Relaxed structures: Hf3Zr2N5

In Hf3Zr2N5, every Zr atom was replaced by Ti or V. Each began in the structure of Hf3Zr2N5, and the atoms and the lattice relaxed within its symmetry.

Hf3V2N5 (Immm), held on the lattice of Hf3Zr2N5, spin-polarized, relaxed in PBEsol (VASP):
{"group": "Immm", "cell": {"a": 3.189, "b": 4.514, "c": 16.002}, "sites": [["Hf", "2c", 0, 0, 0.5], ["Hf", "4i", 0, 0, 0.1115], ["N", "2b", 0, 0.5, 0.5], ["N", "4j", 0, 0.5, 0.1011], ["N", "4j", 0, 0.5, 0.2935], ["V", "4i", 0, 0, 0.3028]]}
